Computed properties of Nb2MnB2 (P4/mbm)

This crystal was derived from W2MnB2 (P4/mbm) by replacing W by Nb.

Structure relaxed by PBEsol in the program VASP. Also run on that structure: r2SCAN (VASP). Relaxed separately: the machine-learned potential MACE-MPA-0.

Computing times, on virtual CPUs of a shared server
Method | k-points | One run
PBEsol (VASP) | 6×6×10 | 3.9 min on 4 CPUs
r2SCAN (VASP) | 6×6×10 | 34 min on 8 CPUs
MACE-MPA-0 | n/a | under 1 s on 1 CPU
One run is the wall time to compute the 10-atom cell from scratch, at fixed geometry with those k-points, plus any analysis of its bands, orbitals and charges, which differs between methods.

The density of states is a broadened average over interpolated bands, and can be 20% or more from the value at the Fermi level itself. The formation energy's elemental references include antiferromagnetic fcc Mn. Bulk Nb2MnB2 was computed with parallel spins. At its relaxed geometry under PBEsol, one antiparallel start ends about 20 meV per magnetic atom higher, and no other order was tried.

The crystal is tetragonal (P4/mbm). Its primitive cell in extended XYZ format, in Å:
10
Lattice="5.8001 0 0 0 5.8001 0 0 0 3.2774" pbc="T T T"
B 3.554 0.654 0
B 2.246 5.146 0
B 5.146 3.554 0
B 0.654 2.246 0
Mn 2.9 2.9 0
Mn 0 0 0
Nb 3.942 4.758 1.639
Nb 1.858 1.042 1.639
Nb 1.042 3.942 1.639
Nb 4.758 1.858 1.639

Property | PBEsol | MACE-MPA-0 | r2SCAN
Formation energy (eV/atom) | −0.697 | −0.667 | n/a
Spin moment per atom (μB) | 0.08 | n/a | 0.13
Volume per atom (Å³) | 11.03 | 11.36 | n/a
Bulk modulus (GPa) | n/a | 283 | n/a
Density of states at E_F (states/eV per atom) | 0.54 | n/a | 0.45

It has no band gap in PBEsol, and the states at the Fermi level are mainly Mn d and Nb d.

At 0 K, MACE-MPA-0 finds no imaginary vibration in a supercell of 20 atoms.